Crystal record: CrIrAl2 (Fm-3m)

The starting structure is a calculated one from the Alexandria database (agm002133356).

How was it computed?
We optimised the atoms and lattice with plane-wave PBEsol in our DFT code, keeping the symmetry. We then ran the hybrid HSE06 (our DFT code) on the result. For comparison we relaxed it with the machine-learned potential PET-OMat-S and r2SCAN (VASP).

Computing times, on virtual CPUs of a shared AMD EPYC server
Method | k-points | One run
PBEsol (our DFT code) | 10×10×10 | 15 s on 1 CPU
r2SCAN (VASP) | 10×10×10 | not given
HSE06 (our DFT code) | 10×10×10 | 26 s on 8 CPUs
PET-OMat-S | n/a | under 1 s on 1 CPU
PBEsol+DMFT (w2dynamics) | 10×10×10 | not given
One run is the wall time to compute the 4-atom cell from scratch, at fixed geometry with those k-points, plus any analysis of its bands, orbitals and charges, which differs between methods. DMFT's k-points and times are for primitive cells, which can have fewer atoms, and one run covers its bands and all the iterations of its loop.

HSE06 tends to make a metal's bands too wide and its moments too large, so a GGA is often nearer to measurement. The density of states is a broadened average over interpolated bands, and can be 20% or more from the value at the Fermi level itself. Bulk CrIrAl2 was computed with parallel spins. At its relaxed geometry under PBEsol, the lower of two antiparallel starts ends about 75 meV per magnetic atom higher, and no other order was tried.

Where are the atoms?
{"space_group": "Fm-3m (No. 225)", "abc_angstrom": [5.988, 5.988, 5.988], "angles": [90, 90, 90], "sites": [["Al", "8c", 0.25, 0.25, 0.25], ["Cr", "4a", 0, 0, 0], ["Ir", "4b", 0, 0, 0.5]]}

What does the calculation predict?
Property | PBEsol | HSE06 | PET-OMat-S | r2SCAN
Formation energy (eV/atom) | −0.511 | n/a | −0.554 | −0.712
Spin moment per atom (μB) | 0.70 | 0.82 | n/a | 0.81
Volume per atom (Å³) | 13.42 | n/a | 13.87 | 13.75
Bulk modulus (GPa) | 188 | n/a | 159 | 180
Density of states at E_F (states/eV per atom) | 0.59 | 0.24 | n/a | 0.34
Shear modulus (GPa) | 91 | n/a | 85 | 60
Debye temperature from elasticity (K) | 439 | n/a | 426 | 362

It has no band gap in PBEsol, and the states at the Fermi level are mainly Cr d. It has none in HSE06 either. Dynamical mean-field theory (PBEsol+DMFT in w2dynamics; U = 4.5 eV and J = 0.7 eV on Cr d) describes the paramagnet at 600 K. Such results depend on U and J. The paramagnet is a metal whose carriers scatter strongly off the large moments of Cr, so no mass enhancement is given. It has unscreened d moments of up to 2.9 μB.

What is known of its stability?
At 0 K, PBEsol finds no imaginary vibration at the zone centre.